Relaxed structures: Au3PdSn4

A uniaxial stress strained Au3PdSn4 along [100]. Positive strain is tensile. Indices refer to the conventional cell of the ordered crystal (P2/m). On the hexagonal axes of the simpler crystal in which Pd and Au aren't told apart, [100] is of the type <0001>. The atoms and the rest of the lattice relaxed, so that the only stress is the imposed one.

Au3PdSn4 (P2/m), -2% uniaxial strain along [100], relaxed in PBE (VASP):
{"group": "P2/m", "cell": {"a": 5.585, "b": 4.341, "c": 7.53, "beta": 90.36}, "sites": [["Au", "1a", 0, 0, 0], ["Au", "1d", 0.5, 0, 0], ["Au", "1f", 0, 0.5, 0.5], ["Pd", "1h", 0.5, 0.5, 0.5], ["Sn", "2m", 0.2648, 0, 0.6582], ["Sn", "2n", 0.2547, 0.5, 0.1741]]}

Au3PdSn4 (P2/m), -1% uniaxial strain along [100], relaxed in PBE (VASP):
{"group": "P2/m", "cell": {"a": 5.642, "b": 4.328, "c": 7.502, "beta": 90.36}, "sites": [["Au", "1a", 0, 0, 0], ["Au", "1d", 0.5, 0, 0], ["Au", "1f", 0, 0.5, 0.5], ["Pd", "1h", 0.5, 0.5, 0.5], ["Sn", "2m", 0.2645, 0, 0.6582], ["Sn", "2n", 0.2545, 0.5, 0.1738]]}

Au3PdSn4 (P2/m), +1% uniaxial strain along [100], relaxed in PBE (VASP):
{"group": "P2/m", "cell": {"a": 5.756, "b": 4.304, "c": 7.448, "beta": 90.37}, "sites": [["Au", "1a", 0, 0, 0], ["Au", "1d", 0.5, 0, 0], ["Au", "1f", 0, 0.5, 0.5], ["Pd", "1h", 0.5, 0.5, 0.5], ["Sn", "2m", 0.2641, 0, 0.658], ["Sn", "2n", 0.2542, 0.5, 0.1732]]}

Au3PdSn4 (P2/m), +2% uniaxial strain along [100], relaxed in PBE (VASP):
{"group": "P2/m", "cell": {"a": 5.813, "b": 4.29, "c": 7.423, "beta": 90.36}, "sites": [["Au", "1a", 0, 0, 0], ["Au", "1d", 0.5, 0, 0], ["Au", "1f", 0, 0.5, 0.5], ["Pd", "1h", 0.5, 0.5, 0.5], ["Sn", "2m", 0.2638, 0, 0.6582], ["Sn", "2n", 0.254, 0.5, 0.173]]}

Au3PdSn4 (P2/m), +2% uniaxial strain along [100], other dimensions held, relaxed in PBE (VASP):
{"group": "P2/m", "cell": {"a": 5.813, "b": 4.318, "c": 7.474, "beta": 90.38}, "sites": [["Au", "1a", 0, 0, 0], ["Au", "1d", 0.5, 0, 0], ["Au", "1f", 0, 0.5, 0.5], ["Pd", "1h", 0.5, 0.5, 0.5], ["Sn", "2m", 0.2644, 0, 0.6579], ["Sn", "2n", 0.2542, 0.5, 0.1733]]}
